Relaxed structures: Sc3CoCu2

In Sc3CoCu2, a fraction x of the Co atoms was replaced by Pt. Every composition used one cell of 12 atoms with 2 of these sites, and the atoms and the lattice relaxed.

Sc3CoCu2 (P2/m), spin-polarized, relaxed in PBEsol:
{"group": "P2/m", "cell": {"a": 4.52, "b": 3.134, "c": 7.083, "beta": 108.47}, "sites": [["Co", "1e", 0.5, 0.5, 0], ["Cu", "2n", 0.1662, 0.5, 0.3341], ["Sc", "1a", 0, 0, 0], ["Sc", "2m", 0.3414, 0, 0.6815]]}

Sc3CoCu2 (P2/m), spin-polarized, relaxed in r2SCAN:
{"group": "P2/m", "cell": {"a": 4.546, "b": 3.197, "c": 7.178, "beta": 108.43}, "sites": [["Co", "1e", 0.5, 0.5, 0], ["Cu", "2n", 0.1635, 0.5, 0.3275], ["Sc", "1a", 0, 0, 0], ["Sc", "2m", 0.3387, 0, 0.6771]]}

Sc3CoCu2 (P2/m), spin-polarized, relaxed in HSE06:
{"group": "P2/m", "cell": {"a": 4.593, "b": 3.237, "c": 7.291, "beta": 108.2}, "sites": [["Co", "1e", 0.5, 0.5, 0], ["Cu", "2n", 0.16, 0.5, 0.3226], ["Sc", "1a", 0, 0, 0], ["Sc", "2m", 0.3385, 0, 0.6757]]}

Sc6CoPtCu4 (C2/m), relaxed in r2SCAN:
{"group": "C2/m", "cell": {"a": 9.144, "b": 6.412, "c": 7.226, "beta": 108.38}, "sites": [["Co", "2b", 0, 0.5, 0], ["Cu", "4i", 0.1655, 0.5, 0.6741], ["Cu", "4i", 0.1709, 0, 0.6733], ["Pt", "2a", 0, 0, 0], ["Sc", "4e", 0.25, 0.25, 0], ["Sc", "8j", 0.0824, 0.2544, 0.3295]]}

Sc6CoPtCu4 (C2/m), relaxed in HSE06:
{"group": "C2/m", "cell": {"a": 9.251, "b": 6.346, "c": 7.335, "beta": 108.47}, "sites": [["Co", "2b", 0, 0.5, 0], ["Cu", "4i", 0.1664, 0.5, 0.6782], ["Cu", "4i", 0.1711, 0, 0.6778], ["Pt", "2a", 0, 0, 0], ["Sc", "4e", 0.25, 0.25, 0], ["Sc", "8j", 0.0825, 0.2533, 0.3293]]}

Sc3PtCu2 (P2/m), relaxed in PBEsol:
{"group": "P2/m", "cell": {"a": 4.538, "b": 3.252, "c": 7.192, "beta": 108.33}, "sites": [["Cu", "2n", 0.1641, 0.5, 0.3281], ["Pt", "1e", 0.5, 0.5, 0], ["Sc", "1a", 0, 0, 0], ["Sc", "2m", 0.3322, 0, 0.6644]]}

Sc3PtCu2 (P2/m), relaxed in r2SCAN:
{"group": "P2/m", "cell": {"a": 4.574, "b": 3.277, "c": 7.249, "beta": 108.31}, "sites": [["Cu", "2n", 0.1642, 0.5, 0.3283], ["Pt", "1e", 0.5, 0.5, 0], ["Sc", "1a", 0, 0, 0], ["Sc", "2m", 0.3326, 0, 0.665]]}
